Relaxed structures from a DFT study of interstitial B in InN (P63mc)

They can include metastable forms and reference structures, such as a clean host or a free molecule. Learned potentials proposed many of the starting structures, and made any amorphous part.

A periodic cell (BIn36N36, charge +3), relaxed in r2SCAN:
73
Lattice="10.6423 0 0 5.3212 9.2165 0 0 0 11.4437" pbc="T T T"
In 3.522 2.034 0.075
B 1.101 0.629 1.241
N 10.893 1.664 1.958
N 6.892 8.597 1.959
N 7.206 2.062 2.146
N 8.891 5.13 2.132
N 12.442 5.096 2.142
N 5.391 5.203 2.146
N 10.636 8.222 2.142
N 14.149 8.165 2.143
N 3.679 2.122 2.227
In 8.932 0.971 2.837
In 7.112 4.103 2.847
In 10.687 4.108 2.806
In 5.308 7.245 2.837
In 8.905 7.196 2.803
In 12.392 7.152 2.845
In 5.44 1.045 2.868
In 3.626 4.185 2.869
In 2.1 1.209 3.27
N 5.334 1.033 5.027
N 8.897 1.026 4.997
N 3.562 4.103 5.029
N 7.095 4.095 4.999
N 10.654 4.057 4.957
N 5.338 7.19 4.997
N 8.841 7.198 4.953
N 12.4 7.159 5
N 1.815 1.048 5.296
In 8.869 5.121 5.632
In 7.116 2.054 5.697
In 5.338 5.135 5.698
In 12.426 5.118 5.695
In 10.644 8.204 5.692
In 14.177 8.185 5.678
In 3.658 2.112 5.84
In 10.602 2.064 5.775
In 7.089 8.149 5.774
N 8.846 5.103 7.8
N 14.163 8.173 7.836
N 7.055 2.04 7.86
N 5.298 5.085 7.861
N 12.412 5.108 7.857
N 10.632 8.191 7.855
N 3.53 2.036 7.996
N 10.598 2.046 7.974
N 7.075 8.149 7.973
In 1.742 1.001 8.425
In 8.785 0.978 8.534
In 7.08 4.084 8.539
In 10.624 4.148 8.516
In 5.243 7.115 8.534
In 8.909 7.121 8.515
In 12.397 7.155 8.542
In 5.32 0.999 8.602
In 3.527 4.105 8.603
N 8.775 0.994 10.7
N 7.081 4.085 10.715
N 10.638 4.18 10.693
N 5.252 7.099 10.701
N 8.94 7.119 10.692
N 12.414 7.166 10.713
N 5.254 1.017 10.767
N 3.511 4.04 10.767
In 10.438 2.176 11.178
In 7.106 7.947 11.175
N 1.582 0.909 11.284
In 7.038 2.046 11.425
In 5.294 5.069 11.426
In 8.84 5.101 11.409
In 12.428 5.14 11.421
In 10.666 8.192 11.421
In 14.17 8.179 11.424

A periodic cell (BIn36N36, charge +1), relaxed in r2SCAN:
73
Lattice="10.6423 0 0 5.3212 9.2165 0 0 0 11.4437" pbc="T T T"
B 0.015 0.009 1.97
N 10.655 1.508 2.038
N 14.671 8.472 2.043
N 3.615 2.086 2.1
N 7.05 2.086 2.096
N 5.332 5.064 2.094
N 8.86 5.102 2.137
N 12.43 5.106 2.142
N 10.648 8.207 2.136
N 6.632 8.474 2.055
In 5.332 1.033 2.848
In 3.567 4.096 2.849
In 10.646 4.114 2.837
In 8.908 7.142 2.828
In 12.392 7.147 2.833
In 7.087 4.091 2.853
In 1.989 1.148 2.998
In 8.674 1.141 2.987
In 5.322 6.94 2.988
N 5.325 1.023 5.007
N 3.555 4.092 5.006
N 7.094 4.093 5.011
N 10.647 4.075 4.976
N 8.86 7.171 4.966
N 12.432 7.17 4.975
N 1.796 1.032 5.091
N 8.854 1.033 5.085
N 5.325 7.143 5.085
In 10.647 2.057 5.737
In 8.872 5.115 5.693
In 12.424 5.114 5.694
In 7.113 8.182 5.729
In 10.648 8.193 5.695
In 14.184 8.184 5.728
In 3.588 2.066 5.76
In 7.066 2.065 5.757
In 5.325 5.082 5.761
N 3.564 2.055 7.899
N 7.083 2.054 7.897
N 10.644 2.054 7.885
N 5.322 5.102 7.901
N 8.875 5.121 7.858
N 12.412 5.12 7.859
N 7.104 8.184 7.878
N 10.643 8.183 7.862
N 14.183 8.185 7.876
In 1.784 1.024 8.522
In 8.86 1.023 8.523
In 5.321 7.158 8.523
In 5.322 1.007 8.568
In 3.536 4.1 8.569
In 7.106 4.1 8.565
In 10.643 4.102 8.561
In 8.875 7.16 8.563
In 12.41 7.16 8.56
N 1.791 1.034 10.684
N 5.325 1.022 10.729
N 8.859 1.034 10.683
N 3.545 4.104 10.73
N 7.103 4.102 10.725
N 5.324 7.159 10.684
N 10.644 4.101 10.753
N 8.869 7.173 10.755
N 12.42 7.173 10.75
In 10.647 2.036 11.303
In 7.085 8.205 11.314
In 14.206 8.205 11.314
In 3.555 2.054 11.373
In 7.098 2.055 11.369
In 5.326 5.122 11.368
In 8.861 5.118 11.409
In 12.429 5.121 11.411
In 10.647 8.208 11.407

A periodic cell (BIn36N36, charge -1), relaxed in r2SCAN:
73
Lattice="10.6423 0 0 5.3212 9.2165 0 0 0 11.4437" pbc="T T T"
In 10.676 8.188 0.035
In 3.677 2.005 0.051
In 5.403 5.171 0.069
In 12.564 5.229 0.094
In 11.624 2.663 0.409
N 8.981 5.142 2.139
N 7.174 8.265 2.137
N 14.29 8.271 2.145
N 7.207 2.097 2.152
N 5.429 5.181 2.236
N 10.732 8.232 2.207
N 3.725 2.118 2.272
N 12.582 5.24 2.3
N 10.843 2.169 2.379
In 9.013 1.109 2.778
In 8.93 7.2 2.818
In 1.974 1.04 2.946
In 5.458 1.057 2.902
In 3.67 4.148 2.944
In 7.203 4.139 2.86
In 5.414 7.239 2.856
In 12.527 7.272 2.92
In 10.766 4.262 2.959
N 8.896 1.036 4.962
N 7.165 4.14 5.028
N 5.397 7.207 5.029
N 8.918 7.197 5.008
N 1.877 1.029 5.084
N 5.371 1.046 5.072
N 3.606 4.124 5.119
N 10.701 4.177 5.096
N 12.468 7.196 5.09
In 10.697 2.072 5.559
In 7.146 2.091 5.682
In 5.392 5.162 5.733
In 10.684 8.214 5.741
In 14.259 8.214 5.693
In 3.613 2.078 5.799
In 8.915 5.173 5.761
In 12.483 5.153 5.803
In 7.164 8.21 5.77
N 10.575 1.99 7.672
N 7.035 2.084 7.845
N 5.337 5.133 7.892
N 8.881 5.14 7.924
N 14.196 8.116 7.857
N 7.124 8.201 7.938
N 10.659 8.191 7.913
N 3.502 2.045 7.979
N 12.391 5.066 7.989
In 8.787 0.975 8.344
In 10.596 3.962 8.531
In 5.306 1.021 8.61
In 1.655 1.057 8.581
In 7.104 4.11 8.607
In 12.414 7.141 8.609
In 5.35 7.169 8.619
In 8.893 7.178 8.648
In 3.588 4.108 8.662
N 0.6 0.974 10.51
B 9.93 1.681 10.5
N 9.953 3.172 10.479
N 8.695 0.94 10.58
N 5.409 1.005 10.767
N 3.687 4.132 10.812
N 7.082 4.132 10.761
N 8.897 7.136 10.816
N 5.381 7.163 10.777
N 12.471 7.204 10.773
In 7.122 2.105 11.423
In 8.945 4.987 11.403
In 14.274 8.21 11.416
In 7.074 8.381 11.394

A periodic cell (BIn36N36, atomic moments summing to 0.6 μB), relaxed in r2SCAN:
73
Lattice="10.6423 0 0 5.3212 9.2165 0 0 0 11.4437" pbc="T T T"
In 10.643 8.191 0.046
In 3.776 2.135 0.08
In 5.429 5.176 0.066
In 12.62 5.273 0.092
In 11.705 2.665 0.484
N 7.198 2.083 2.14
N 8.967 5.138 2.126
N 7.164 8.259 2.124
N 14.274 8.257 2.138
N 5.417 5.17 2.23
N 10.713 8.227 2.209
N 3.707 2.106 2.27
N 12.553 5.224 2.276
N 10.841 2.16 2.397
In 9.004 1.097 2.778
In 8.916 7.191 2.825
In 5.455 1.048 2.912
In 7.194 4.124 2.86
In 5.397 7.232 2.858
In 12.508 7.266 2.921
In 1.959 1.016 2.97
In 3.652 4.15 2.953
In 10.735 4.254 2.974
N 8.892 1.033 4.958
N 7.161 4.129 5.025
N 5.385 7.205 5.025
N 8.904 7.187 5.01
N 1.869 1.021 5.101
N 5.364 1.045 5.075
N 3.595 4.12 5.116
N 10.691 4.173 5.105
N 12.457 7.193 5.085
In 10.685 2.067 5.564
In 7.145 2.081 5.688
In 5.388 5.157 5.716
In 10.67 8.209 5.734
In 14.246 8.216 5.69
In 3.607 2.075 5.798
In 8.904 5.165 5.769
In 12.473 5.155 5.797
In 7.153 8.198 5.772
N 10.57 1.996 7.684
N 7.04 2.074 7.855
N 5.34 5.13 7.873
N 8.882 5.132 7.938
N 14.186 8.128 7.856
N 7.113 8.195 7.942
N 10.641 8.192 7.908
N 3.501 2.046 7.984
N 12.391 5.077 7.984
In 8.796 0.98 8.362
In 1.656 1.053 8.537
In 10.608 3.97 8.521
In 5.304 1.018 8.592
In 3.587 4.117 8.621
In 7.096 4.106 8.589
In 5.33 7.16 8.591
In 8.883 7.174 8.64
In 12.402 7.152 8.587
N 0.726 0.985 10.544
B 10.044 1.703 10.538
N 10.086 3.208 10.529
N 8.797 0.978 10.598
N 7.087 4.108 10.746
N 5.329 7.148 10.748
N 5.392 1.009 10.761
N 3.693 4.181 10.773
N 8.858 7.154 10.815
N 12.435 7.226 10.757
In 7.153 2.083 11.418
In 8.926 4.984 11.401
In 14.249 8.218 11.417
In 7.01 8.305 11.398

A periodic cell (BIn36N36, charge +2, atomic moments summing to 0.7 μB), relaxed in r2SCAN:
73
Lattice="10.6423 0 0 5.3212 9.2165 0 0 0 11.4437" pbc="T T T"
B 0.005 0.002 1.98
N 10.652 1.506 2.05
N 3.607 2.08 2.098
N 7.049 2.082 2.096
N 5.33 5.063 2.093
N 8.856 5.104 2.132
N 12.434 5.106 2.136
N 10.646 8.209 2.132
N 6.63 8.471 2.055
N 14.66 8.464 2.052
In 5.328 1.039 2.847
In 3.569 4.09 2.848
In 10.645 4.136 2.839
In 8.918 7.137 2.834
In 12.374 7.139 2.838
In 7.083 4.088 2.852
In 1.985 1.144 2.999
In 8.67 1.141 2.994
In 5.323 6.936 2.993
N 5.326 1.027 5.004
N 3.557 4.094 5.004
N 7.097 4.096 5.008
N 10.648 4.079 4.971
N 8.86 7.176 4.965
N 12.435 7.175 4.97
N 1.797 1.036 5.09
N 8.854 1.037 5.088
N 5.327 7.144 5.087
In 10.648 2.058 5.737
In 8.87 5.117 5.696
In 12.429 5.116 5.696
In 7.11 8.187 5.731
In 10.649 8.201 5.697
In 14.188 8.189 5.731
In 3.588 2.068 5.76
In 7.066 2.068 5.759
In 5.327 5.083 5.762
N 3.562 2.054 7.898
N 7.082 2.054 7.897
N 10.643 2.054 7.882
N 5.322 5.101 7.899
N 8.877 5.121 7.861
N 12.411 5.121 7.859
N 7.104 8.184 7.877
N 10.643 8.182 7.862
N 14.182 8.185 7.877
In 1.783 1.024 8.521
In 8.86 1.024 8.522
In 5.322 7.157 8.521
In 5.322 1.011 8.567
In 3.539 4.098 8.568
In 7.105 4.099 8.565
In 10.644 4.099 8.563
In 8.873 7.162 8.563
In 12.412 7.162 8.562
N 1.793 1.033 10.684
N 5.328 1.022 10.728
N 8.861 1.033 10.683
N 3.549 4.101 10.728
N 7.105 4.101 10.725
N 5.327 7.158 10.682
N 10.648 4.096 10.76
N 8.871 7.171 10.759
N 12.424 7.172 10.757
In 10.649 2.028 11.304
In 7.083 8.206 11.309
In 14.212 8.205 11.308
In 3.555 2.052 11.368
In 7.1 2.053 11.367
In 5.328 5.122 11.365
In 8.861 5.115 11.4
In 12.434 5.116 11.402
In 10.649 8.21 11.399

A periodic cell (BIn36N36, charge +3), relaxed in r2SCAN:
73
Lattice="10.6423 0 0 5.3212 9.2165 0 0 0 11.4437" pbc="T T T"
In 3.546 2.065 0.011
In 7.111 2.067 0.01
In 10.649 2.062 0.016
In 5.329 5.147 0.006
In 7.097 8.21 0.013
In 14.202 8.211 0.011
N 8.857 5.129 2.134
N 12.432 5.129 2.131
N 10.646 8.224 2.132
N 3.545 2.059 2.171
N 7.101 2.06 2.171
N 10.645 2.068 2.219
N 5.323 5.131 2.167
N 7.102 8.199 2.212
N 14.192 8.201 2.21
In 12.4 7.172 2.743
In 1.792 1.042 2.833
In 5.323 1.042 2.812
In 8.855 1.044 2.833
In 3.55 4.107 2.81
In 7.096 4.109 2.811
In 10.645 4.141 2.756
In 5.325 7.158 2.837
In 8.896 7.171 2.75
N 10.649 4.72 4.923
B 10.671 6.228 4.885
N 1.815 1.024 5.015
N 8.841 1.022 5.016
N 5.327 1.125 4.984
N 3.594 4.09 4.984
N 7.068 4.095 4.987
N 9.332 6.963 4.962
N 11.982 6.968 4.974
N 5.327 7.159 5.019
In 3.567 2.086 5.738
In 7.09 2.088 5.737
In 5.33 5.11 5.734
In 7.072 8.21 5.728
In 14.219 8.205 5.726
In 10.65 1.885 5.757
In 8.696 5.029 5.881
In 12.61 5.015 5.89
In 10.643 8.49 5.914
N 3.549 2.064 7.893
N 7.095 2.065 7.891
N 10.642 2.069 7.865
N 5.322 5.125 7.888
N 7.116 8.189 7.856
N 14.168 8.187 7.853
N 8.856 5.122 7.976
N 12.434 5.118 7.981
N 10.642 8.238 7.996
In 1.79 1.034 8.593
In 8.851 1.032 8.592
In 7.066 4.094 8.648
In 10.643 4.097 8.63
In 5.32 7.168 8.581
In 8.867 7.182 8.636
In 12.417 7.18 8.634
In 5.322 1.089 8.66
In 3.581 4.092 8.651
N 5.329 7.196 10.744
N 1.772 1.036 10.754
N 8.885 1.036 10.752
N 5.329 1.063 10.793
N 3.568 4.107 10.786
N 7.092 4.109 10.784
N 10.65 4.102 10.774
N 8.868 7.193 10.778
N 12.432 7.192 10.776
In 8.869 5.135 11.417
In 12.431 5.134 11.414
In 10.651 8.225 11.415

A periodic cell (BIn70N70, charge +3), relaxed in r2SCAN:
141
Lattice="10.6423 6.1444 -5.7219 3.5474 12.2887 5.7219 12.4161 -3.0722 5.7219" pbc="T T T"
B 11.729 6.768 -4.466
N 12.199 5.513 -3.758
N 10.875 7.806 -3.759
N 8.831 5.097 -3.59
In 7.075 4.084 -2.868
In 10.614 4.158 -2.886
In 8.909 7.112 -2.887
In 12.725 7.346 -2.444
N 7.101 4.097 -0.701
N 10.662 4.13 -0.729
N 14.16 4.142 -0.741
N 17.704 4.097 -0.689
N 8.91 7.165 -0.729
N 10.67 10.189 -0.741
N 12.403 13.28 -0.689
N 15.985 7.186 -0.649
N 14.219 10.246 -0.649
N 12.47 7.197 -0.42
N 1.589 0.915 -0.134
In 7.086 2.059 -0.005
In 10.625 2.077 -0.025
In 14.197 2.076 -0.024
In 5.328 5.105 -0.004
In 8.87 5.12 -0.007
In 15.952 5.137 0.016
In 19.46 5.128 -0.002
In 7.113 8.161 -0.025
In 17.769 8.21 0.035
In 12.427 11.245 0.016
In 8.898 11.255 -0.024
In 15.997 11.28 0.035
In 14.173 14.286 -0.003
In 3.542 2.043 0.086
In 12.407 5.09 0.081
In 10.613 8.198 0.081
In 14.299 8.254 0.166
N 10.64 2.081 2.144
N 14.219 2.078 2.145
N 7.124 8.172 2.144
N 8.912 11.273 2.145
N 5.311 -0.973 2.171
N 17.728 2.039 2.164
N 3.658 2.11 2.241
N 7.138 2.074 2.162
N 1.814 5.084 2.171
N 5.367 5.142 2.162
N 8.893 5.133 2.156
N 12.435 5.119 2.222
N 15.99 5.129 2.181
N 19.571 5.104 2.168
N 21.328 8.136 2.172
N 10.652 8.209 2.222
N 17.771 8.198 2.206
N 12.439 11.283 2.181
N 15.987 11.291 2.205
N 19.513 11.265 2.2
N 10.632 14.333 2.164
N 14.208 14.396 2.168
N 17.711 14.403 2.172
N 14.236 8.218 2.296
In 12.426 1.11 2.801
In 23.116 7.169 2.834
In 7.176 10.205 2.799
In 17.768 16.433 2.833
In 8.893 1.041 2.862
In 15.962 1.032 2.866
In 5.421 1.057 2.911
In 7.128 4.114 2.869
In 10.644 4.112 2.885
In 14.221 4.111 2.887
In 17.764 4.084 2.85
In 3.627 4.163 2.911
In 19.531 7.147 2.881
In 5.35 7.179 2.861
In 8.885 7.161 2.884
In 12.433 7.177 2.883
In 16.012 7.162 2.916
In 17.743 10.243 2.91
In 21.294 10.225 2.862
In 10.672 10.26 2.887
In 14.21 10.284 2.916
In 8.877 13.306 2.865
In 12.42 13.341 2.85
In 15.956 13.34 2.881
In 19.503 13.327 2.862
N 10.565 -2.067 4.987
N 8.882 1.028 5.035
N 15.953 0.977 5.041
N 12.419 1.14 4.985
N 7.108 4.101 5.041
N 10.648 4.122 5.049
N 14.21 4.097 5.048
N 17.752 4.073 5.016
N 5.334 7.173 5.034
N 8.896 7.155 5.048
N 12.426 7.171 5.045
N 3.495 10.178 4.987
N 7.198 10.181 4.983
N 21.287 10.229 5.029
N 10.655 10.254 5.047
N 8.825 13.323 5.04
N 12.406 13.333 5.017
N 19.504 13.317 5.03
N 23.046 13.303 5.017
N 15.99 7.159 5.083
N 19.531 7.151 5.052
N 17.735 10.237 5.099
N 14.198 10.265 5.083
N 15.961 13.335 5.052
In 12.223 -0.872 5.474
In 5.358 11.019 5.471
In 10.618 2.096 5.723
In 14.225 2.064 5.727
In 8.874 5.122 5.749
In 12.433 5.127 5.726
In 15.99 5.101 5.725
In 7.126 8.145 5.722
In 10.659 8.201 5.726
In 14.197 8.195 5.707
In 17.763 8.173 5.74
In 8.901 11.284 5.726
In 12.415 11.294 5.725
In 15.961 11.294 5.74
In 19.528 11.273 5.709
In 23.058 11.26 5.716
In 21.281 14.336 5.717
In 24.81 14.322 5.694
N 12.421 5.102 7.895
N 15.97 5.081 7.891
N 10.63 8.203 7.895
N 14.172 8.181 7.877
N 12.386 11.287 7.891
N 19.501 11.258 7.921
N 17.749 8.161 7.969
N 15.943 11.29 7.969
In 17.721 10.231 8.4
In 15.914 7.124 8.535
In 14.128 10.219 8.536
In 14.188 4.082 8.587
In 12.395 7.155 8.572
In 10.631 10.244 8.587

A periodic cell (BIn70N70, charge +3), relaxed in r2SCAN:
141
Lattice="10.6423 6.1444 -5.7219 3.5474 12.2887 5.7219 12.4161 -3.0722 5.7219" pbc="T T T"
N 8.876 5.122 -3.554
N 12.429 5.11 -3.574
N 10.643 8.202 -3.573
In 7.096 4.095 -2.879
In 10.65 4.094 -2.878
In 8.873 7.172 -2.877
In 12.419 7.164 -2.89
N 1.783 1.013 -0.712
N 7.096 4.097 -0.714
N 10.653 4.1 -0.708
N 14.201 4.066 -0.722
N 17.742 4.105 -0.664
N 15.94 7.145 -0.703
N 8.875 7.175 -0.708
N 12.419 7.168 -0.718
N 14.163 10.23 -0.703
N 10.626 10.261 -0.716
N 12.441 13.31 -0.669
In 8.867 5.119 -0.061
In 12.435 5.115 -0.064
In 10.647 8.208 -0.063
In 14.191 2.031 -0.007
In 3.55 2.05 -0.019
In 7.096 2.062 -0.022
In 10.66 2.067 -0.012
In 5.331 5.114 -0.023
In 15.949 5.105 -0.002
In 19.517 5.109 0.002
In 7.112 8.192 -0.013
In 14.18 8.186 -0.018
In 17.691 8.151 0
In 15.911 11.243 -0.001
In 8.854 11.269 -0.007
In 12.401 11.261 -0.002
In 14.209 14.337 0
N 3.545 2.046 2.148
N 8.852 5.115 2.114
N 12.441 5.114 2.109
N 10.645 8.219 2.109
N 21.277 8.217 2.147
N 17.768 14.31 2.135
N 5.326 -1.023 2.156
N 7.088 2.042 2.153
N 14.19 2.035 2.157
N 17.74 2.05 2.163
N 10.648 2.065 2.187
N 1.777 5.122 2.158
N 5.313 5.114 2.151
N 15.968 5.11 2.163
N 19.52 5.135 2.16
N 7.107 8.189 2.182
N 14.18 8.188 2.18
N 17.722 8.187 2.165
N 19.483 11.245 2.222
N 8.858 11.271 2.156
N 12.412 11.275 2.163
N 15.956 11.252 2.165
N 10.649 14.336 2.164
N 14.213 14.334 2.159
In 10.647 4.126 2.747
In 8.891 7.164 2.744
In 12.398 7.162 2.74
In 5.31 1.029 2.847
In 8.861 1.038 2.83
In 12.423 1.016 2.833
In 15.972 1.018 2.84
In 3.548 4.083 2.846
In 7.086 4.091 2.811
In 14.197 4.081 2.818
In 17.749 4.093 2.845
In 15.952 7.147 2.84
In 5.329 7.152 2.833
In 23.072 7.171 2.849
In 7.095 10.248 2.835
In 14.169 10.244 2.841
In 10.635 10.257 2.816
In 8.87 13.322 2.84
In 12.426 13.325 2.846
In 17.749 16.382 2.839
In 19.491 7.168 2.865
In 17.694 10.213 2.905
In 21.283 10.244 2.886
In 15.966 13.299 2.855
In 19.515 13.304 2.89
N 10.648 4.693 4.912
B 10.658 6.197 4.871
N 9.33 6.942 4.948
N 10.643 -2.053 5.017
N 8.859 1.047 5.009
N 12.428 1.037 5.011
N 15.982 1.012 5.006
N 7.014 4.042 4.988
N 14.271 4.041 4.989
N 17.769 4.092 5.017
N 11.966 6.941 4.952
N 5.366 7.142 5.01
N 15.911 7.142 5.017
N 19.492 7.171 5.027
N 3.551 10.233 5.015
N 7.131 10.22 5.011
N 14.148 10.215 5.017
N 21.287 10.244 5.031
N 10.643 10.363 4.986
N 8.87 13.341 5.006
N 15.962 13.295 5.022
N 19.518 13.301 5.035
N 23.065 13.31 5.04
N 12.436 13.35 5.019
N 17.717 10.223 5.055
In 12.428 -1.052 5.705
In 14.235 2.005 5.72
In 16.016 5.095 5.719
In 7.04 8.229 5.731
In 14.23 8.221 5.734
In 17.717 8.177 5.725
In 5.322 11.259 5.703
In 8.852 11.333 5.717
In 12.429 11.334 5.72
In 15.948 11.256 5.723
In 19.504 11.254 5.724
In 23.069 11.26 5.726
In 21.288 14.334 5.726
In 24.84 14.332 5.728
In 10.645 1.872 5.761
In 8.665 4.994 5.84
In 12.626 4.985 5.851
In 10.639 8.484 5.875
N 12.44 5.102 7.95
N 15.969 5.109 7.884
N 14.156 8.171 7.861
N 17.72 8.178 7.888
N 12.412 11.272 7.885
N 15.946 11.254 7.887
N 19.503 11.259 7.883
N 10.642 8.224 7.965
In 14.232 4.069 8.628
In 12.409 7.161 8.618
In 15.956 7.152 8.576
In 14.175 10.238 8.577
In 17.733 10.235 8.562
In 10.639 10.294 8.637

A periodic cell (BIn70N70, charge +3), relaxed in r2SCAN:
141
Lattice="10.6423 6.1444 -5.7219 3.5474 12.2887 5.7219 12.4161 -3.0722 5.7219" pbc="T T T"
N 8.877 5.12 -3.56
N 12.429 5.111 -3.579
N 10.644 8.198 -3.579
In 7.099 4.096 -2.878
In 10.651 4.096 -2.881
In 8.874 7.169 -2.883
In 12.42 7.165 -2.893
N 1.784 1.02 -0.714
N 7.092 4.095 -0.714
N 10.649 4.099 -0.713
N 14.196 4.073 -0.721
N 17.737 4.104 -0.667
N 15.938 7.147 -0.702
N 8.872 7.173 -0.715
N 12.415 7.167 -0.722
N 14.161 10.229 -0.704
N 10.629 10.257 -0.717
N 12.431 13.311 -0.672
In 8.865 5.118 -0.058
In 12.43 5.116 -0.058
In 10.646 8.203 -0.058
In 14.193 2.036 -0.008
In 3.554 2.05 -0.016
In 7.096 2.057 -0.022
In 10.653 2.066 -0.012
In 5.329 5.114 -0.022
In 15.949 5.106 -0.001
In 19.51 5.107 0.002
In 7.112 8.189 -0.012
In 14.176 8.185 -0.016
In 17.691 8.151 0.003
In 15.908 11.246 0
In 8.863 11.269 -0.008
In 12.402 11.26 -0.003
In 14.194 14.339 0
N 8.849 5.112 2.115
N 12.439 5.112 2.112
N 10.644 8.216 2.11
N 17.764 14.314 2.139
N 5.326 -1.024 2.156
N 3.547 2.047 2.15
N 7.087 2.039 2.15
N 14.194 2.036 2.155
N 17.743 2.05 2.165
N 10.647 2.062 2.184
N 1.775 5.121 2.156
N 5.309 5.117 2.15
N 15.971 5.113 2.163
N 19.52 5.132 2.16
N 7.103 8.19 2.181
N 14.181 8.188 2.179
N 17.728 8.188 2.169
N 21.28 8.211 2.151
N 19.484 11.243 2.226
N 8.863 11.274 2.155
N 12.416 11.276 2.161
N 15.958 11.258 2.166
N 10.65 14.337 2.163
N 14.212 14.335 2.159
In 8.886 7.163 2.748
In 5.311 1.028 2.848
In 8.862 1.038 2.833
In 12.425 1.022 2.832
In 15.973 1.019 2.842
In 3.546 4.084 2.848
In 7.082 4.089 2.81
In 10.643 4.121 2.751
In 14.198 4.084 2.816
In 17.749 4.093 2.847
In 15.954 7.15 2.841
In 5.327 7.154 2.834
In 12.398 7.16 2.751
In 23.072 7.166 2.849
In 7.099 10.248 2.833
In 14.172 10.243 2.84
In 10.638 10.255 2.816
In 8.872 13.322 2.842
In 12.425 13.325 2.845
In 17.749 16.386 2.842
In 19.495 7.165 2.866
In 17.695 10.214 2.908
In 21.284 10.24 2.886
In 15.964 13.3 2.861
In 19.518 13.305 2.887
N 10.642 4.667 4.92
B 10.644 6.164 4.867
N 9.332 6.915 4.935
N 11.949 6.913 4.937
N 10.643 -2.046 5.02
N 8.852 1.048 5.01
N 12.427 1.045 5.007
N 15.979 1.013 5.007
N 7.007 4.045 4.986
N 14.271 4.048 4.987
N 17.766 4.093 5.018
N 5.35 7.145 5.01
N 15.932 7.144 5.016
N 19.502 7.169 5.028
N 3.554 10.237 5.019
N 7.13 10.225 5.009
N 14.153 10.225 5.015
N 21.285 10.245 5.035
N 10.645 10.347 4.984
N 8.869 13.335 5.007
N 12.431 13.344 5.017
N 15.96 13.304 5.025
N 19.516 13.306 5.035
N 23.063 13.313 5.04
N 17.718 10.229 5.057
In 12.43 -1.046 5.702
In 14.233 2.01 5.718
In 16.017 5.098 5.72
In 7.004 8.242 5.741
In 14.275 8.241 5.749
In 17.737 8.182 5.725
In 5.321 11.269 5.701
In 8.858 11.323 5.717
In 12.428 11.326 5.719
In 15.955 11.267 5.724
In 19.508 11.259 5.724
In 23.064 11.263 5.725
In 21.288 14.334 5.726
In 24.838 14.334 5.723
In 10.641 1.876 5.763
In 8.654 4.989 5.845
In 12.626 4.986 5.848
In 10.638 8.459 5.859
N 12.438 5.104 7.949
N 15.967 5.115 7.885
N 14.167 8.177 7.871
N 17.726 8.184 7.889
N 12.415 11.271 7.887
N 15.952 11.257 7.888
N 19.509 11.261 7.882
N 10.645 8.223 7.957
In 14.229 4.07 8.626
In 12.413 7.164 8.613
In 15.963 7.155 8.581
In 14.179 10.245 8.581
In 17.739 10.24 8.561
In 10.642 10.291 8.631

A periodic cell (BIn36N36, charge +3), relaxed in r2SCAN:
73
Lattice="10.6423 0 0 5.3212 9.2165 0 0 0 11.4437" pbc="T T T"
In 3.48 2.043 0.082
In 7.153 2.039 0.084
B 10.621 9.165 1.097
N 10.633 2.077 2.106
N 5.312 5.157 2.124
N 8.885 5.188 2.123
N 12.385 5.18 2.123
N 7.096 8.235 2.126
N 14.17 8.234 2.127
N 3.542 2.101 2.244
N 7.086 2.107 2.241
N 10.631 8.431 2.22
In 1.738 1.061 2.84
In 8.884 1.06 2.838
In 10.632 4.11 2.807
In 3.531 4.186 2.833
In 7.096 4.19 2.83
In 5.312 7.196 2.794
In 8.811 7.2 2.837
In 12.453 7.195 2.829
In 5.316 1.348 3.191
N 1.75 1.043 4.991
N 8.884 1.04 4.989
N 3.562 4.122 4.99
N 7.075 4.123 4.988
N 10.639 4.087 4.965
N 5.32 7.165 4.952
N 8.871 7.184 5.003
N 12.408 7.18 4.999
N 5.318 1.045 5.313
In 8.871 5.1 5.635
In 12.406 5.097 5.634
In 7.058 8.218 5.636
In 14.221 8.216 5.631
In 3.434 2.121 5.716
In 7.203 2.121 5.715
In 10.637 2.061 5.711
In 5.319 5.147 5.704
In 10.642 8.121 5.717
N 8.843 5.016 7.795
N 12.429 5.013 7.795
N 7.035 8.214 7.791
N 14.237 8.208 7.788
N 3.503 2.033 7.895
N 7.124 2.031 7.89
N 10.632 2.027 7.877
N 5.315 5.103 7.877
In 5.314 1.021 8.051
N 10.64 8.089 8.062
In 8.668 7.036 8.38
In 12.608 7.031 8.379
In 10.633 4.072 8.538
In 5.316 7.157 8.55
In 1.744 1 8.573
In 8.881 0.995 8.572
In 3.561 4.066 8.581
In 7.07 4.066 8.581
In 10.647 7.862 10.428
N 12.549 7.045 10.575
N 8.739 7.054 10.573
N 1.788 1.008 10.737
N 8.841 1.002 10.736
N 3.579 4.022 10.747
N 7.059 4.019 10.748
N 10.636 4.09 10.705
N 5.322 7.162 10.715
N 5.315 0.661 11.381
In 10.635 2.037 11.392
In 5.319 5.122 11.414
In 8.848 5.068 11.405
In 12.429 5.06 11.405
In 7.092 8.179 11.405
In 14.193 8.174 11.407
